Relaxed structures: Nb2Ru3

In Nb2Ru3, every Ru atom was replaced by Fe, Co, Ni or Ir. Each began in the structure of Nb2Ru3, and the atoms and the lattice relaxed within its symmetry.

Nb2Fe3 (I4/mmm), spin-polarized, relaxed in PBEsol (Quantum ESPRESSO):
{"group": "I4/mmm", "cell": {"a": 3.02, "c": 14.68}, "sites": [["Fe", "2a", 0, 0, 0], ["Fe", "4e", 0, 0, 0.2059], ["Nb", "4e", 0, 0, 0.3964]]}

Nb2Co3 (I4/mmm), unstable to distortion according to a learned potential, relaxed in PBEsol (Quantum ESPRESSO):
{"group": "I4/mmm", "cell": {"a": 3.118, "c": 13.388}, "sites": [["Co", "2a", 0, 0, 0], ["Co", "4e", 0, 0, 0.1985], ["Nb", "4e", 0, 0, 0.3887]]}

Nb2Ni3 (I4/mmm), unstable to distortion according to a learned potential, relaxed in PBEsol (Quantum ESPRESSO):
{"group": "I4/mmm", "cell": {"a": 3.119, "c": 13.665}, "sites": [["Nb", "4e", 0, 0, 0.392], ["Ni", "2a", 0, 0, 0], ["Ni", "4e", 0, 0, 0.2042]]}

Nb2Ir3 (I4/mmm), unstable to distortion according to a learned potential, relaxed in PBEsol (Quantum ESPRESSO):
{"group": "I4/mmm", "cell": {"a": 3.32, "c": 14.299}, "sites": [["Ir", "2a", 0, 0, 0], ["Ir", "4e", 0, 0, 0.195], ["Nb", "4e", 0, 0, 0.3903]]}

Nb2Co3 (I4/mmm), held on the lattice of Nb2Ru3, spin-polarized, relaxed in r2SCAN (VASP):
{"group": "I4/mmm", "cell": {"a": 3.179, "c": 15.483}, "sites": [["Co", "2a", 0, 0, 0], ["Co", "4e", 0, 0, 0.2049], ["Nb", "4e", 0, 0, 0.3961]]}

Nb2Co3 (I4/mmm), held on the lattice of Nb2Ru3, spin-polarized, relaxed in PBEsol (Quantum ESPRESSO):
{"group": "I4/mmm", "cell": {"a": 3.159, "c": 15.312}, "sites": [["Co", "2a", 0, 0, 0], ["Co", "4e", 0, 0, 0.1909], ["Nb", "4e", 0, 0, 0.3884]]}
